YNiGa3Ge (I4mm)

The starting structure is Materials Project mp-1216105.

Method
VASP relaxed the atoms and the lattice in PBE, with PBE PAW potentials (Ni_pv, Ga_d, Ge_d, Y_sv), a 520 eV cutoff, Gaussian smearing of 0.1 eV and 6×6×6 k-points along the computed cell's own vectors. The spins are collinear and spin–orbit coupling is left out, so no moment has an orbital part. An atom's moment is the part within a sphere round it, so the atoms' moments needn't add up to the cell's.

Computing times, on virtual CPUs of a shared server
Method | k-points | Work | Runs | Total CPU time
PBE (VASP) | 6×6×6 | 1 cell of 12 atoms, relaxed | 8 | 12 h
A total includes any relaxation, mostly from another method's geometry, and further runs for band edges, spin states, other properties or references, whose cells and meshes can differ.

The PBE formation energy is against the pure elements, each relaxed by the same method, and has no fitted corrections. In a test on known compounds, such values lay typically 0.05 eV per atom from measured enthalpies, and over 0.18 in one case of ten. It doesn't show whether the crystal is stable against other compounds.

Results
Property | Method and value
Net spin moment of the 12-atom cell | PBE gives 0.00 μB
Formation energy | PBE gives −0.514 eV/atom
Volume | PBE gives 17.85 Å³ per atom

In PBE the state given has no atom with a moment of 0.1 μB or more, and no gap or one of under 0.1 eV. Its spins started with sizes of 1.5 μB on Ni. The crystal was first relaxed from a start with parallel spins, and two other patterns of signs were then tried at that geometry. Both ended with much the same moments as the first. An order that wasn't tried may lie lower. The relaxation kept the symmetry of the atoms and their starting spins. Any distortions of under 0.02 Å were then averaged out.

Structure
The crystal is tetragonal, I4mm (No. 107), with a = 4.216 Å, c = 24.099 Å. These and the sites are of the conventional cell, and the computed one has 12 atoms.

Element | Site | Position | Spin moment in PBE (μB)
Ni | 2a | 0, 0, 0.9992 | 0.00
Ni | 2a | 0, 0, 0.7175 | 0.00
Ga | 4b | 0, 1/2, 0.2603 | 0.00
Ga | 4b | 0, 1/2, 0.0534 | 0.00
Ga | 4b | 0, 1/2, 0.4444 | 0.00
Ge | 2a | 0, 0, 0.3516 | 0.00
Ge | 2a | 0, 0, 0.6237 | 0.00
Y | 2a | 0, 0, 0.1532 | 0.00
Y | 2a | 0, 0, 0.8555 | 0.00